Crystal record: Li2AgBi (Cmcm)

Li2AgBi was built from Li2AgSb (Cmcm; itself made from Na2AgSb by substitution) by replacing Sb by Bi.

How was it computed?
The geometry is from PBE (VASP, 520 eV cutoff) under symmetry constraints. Single-point runs followed with the hybrid HSE06@PBE (GPAW). Values from the machine-learned potential MACE-MPA-0 and r2SCAN (VASP) follow a separate relaxation.

Computing times, on virtual CPUs of a shared server
Method | k-points | One run
PBE (VASP) | 5×5×4 | not given
r2SCAN (VASP) | 5×5×4 | not given
HSE06@PBE (GPAW) | 3×3×3 | 2.1 min on 2 CPUs
MACE-MPA-0 | n/a | under 1 s on 1 CPU
One run is the wall time to compute the 8-atom cell from scratch, at fixed geometry with those k-points, plus any analysis of its bands, orbitals and charges, which differs between methods.

The HSE06@PBE k-mesh misses a band edge, which was reached by a step of 0.34 eV along the PBE bands. Spin-orbit coupling is left out of the properties listed below, though the crystal holds Bi.

Where are the atoms?
The crystal is orthorhombic, Cmcm (No. 63), with a = 8.241 Å, b = 7.600 Å, c = 5.571 Å. Its sites are Li 8g (0.318, 0.328, 1/4); Ag 4b (0, 1/2, 0); Bi 4c (0, 0.173, 1/4).

What does the calculation predict?
Property | Method and value
Band gap (eV) | PBE gives 0.14, HSE06@PBE gives 0.43, r2SCAN gives 0.38
Formation energy (eV/atom) | PBE gives −0.342, MACE-MPA-0 gives −0.320, r2SCAN gives −0.366
Volume per atom (Å³) | PBE gives 21.81, MACE-MPA-0 gives 21.71, r2SCAN gives 21.81
Bulk modulus (GPa) | PBE gives 30, MACE-MPA-0 gives 29
Harmonic-mean electron mass (m_e) | r2SCAN gives 0.205
Shear modulus (GPa) | PBE gives 17, MACE-MPA-0 gives 15
Debye temperature from elasticity (K) | PBE gives 194, MACE-MPA-0 gives 181

Local-orbital PBEsol+D3 in the program SIESTA disagrees on the volume per atom, giving 19.67 Å³. G0W0@PBE in the program VASP has no result, as it needs a gap in the underlying bands, and they have none.

What is known of its stability?
At 0 K, PBE finds no imaginary vibration at the zone centre.